Computed properties of Pd10ZnCd (C2/m)

Pd10ZnCd was modelled from Pd5Zn (C2/m) by replacing 50% of the Zn by Hg in an ordered pattern, then replacing Hg by Cd.

How was it computed?
r2SCAN: meta-GGA DFT, gave the structure
HSE06: hybrid DFT, relaxed for itself
PBEsol: plane-wave DFT, relaxed for itself
MACE-MPA-0: machine-learned potential, relaxed for itself

Computing times, on virtual CPUs of a shared Intel Xeon server
Method | k-points | One run
r2SCAN | 7×5×5 | 3.7 min on 1 CPU
PBEsol | 7×5×5 | 2 min on 1 CPU
r2SCAN+SOC | 7×5×5 | 2.9 min on 4 CPUs
HSE06 | 7×5×5 | 2.7 min on 8 CPUs
HISS | 7×5×5 | 3.3 min on 8 CPUs
MACE-MPA-0 | n/a | under 1 s on 1 CPU
One run is the wall time to compute the 12-atom cell from scratch, at fixed geometry with those k-points, plus any analysis of its bands, orbitals and charges, which differs between methods.

HSE06 tends to make a metal's bands too wide and its moments too large, so a GGA is often nearer to measurement. The density of states is a broadened average over interpolated bands, and can be 20% or more from the value at the Fermi level itself.

What does the calculation predict?
Property | r2SCAN | HSE06 | PBEsol | MACE-MPA-0
Formation energy (eV/atom) | −0.224 | −0.295 | −0.202 | −0.201
Volume per atom (Å³) | 15.09 | 15.17 | 14.73 | 15.68
Bulk modulus (GPa) | n/a | n/a | 186 | 143
Density of states within 0.4 eV of E_F (states/eV per atom) | 1.09 | 0.80 | 1.14 | n/a
Shear modulus (GPa) | n/a | n/a | 55 | 44
Debye temperature from elasticity (K) | n/a | n/a | 298 | 268
Highest phonon at Γ (cm⁻¹) | 218 | n/a | 227 | 200

It has no band gap in r2SCAN, and the states at the Fermi level are mainly Pd d. It has none in HSE06 or HISS either.

What is known of its stability?
At 0 K, r2SCAN finds no imaginary vibration at the zone centre.

Where are the atoms?
Monoclinic, C2/m (No. 12), with a = 9.181 Å, b = 8.313 Å, c = 4.813 Å, β = 99.6°
Cd 2b (0, 1/2, 0)
Zn 2c (0, 0, 1/2)
Pd 4i (0.246, 0, 0.258), 8j (0.254, 0.334, 0.250), 4g (0, 0.162, 0), 4h (0, 0.329, 1/2)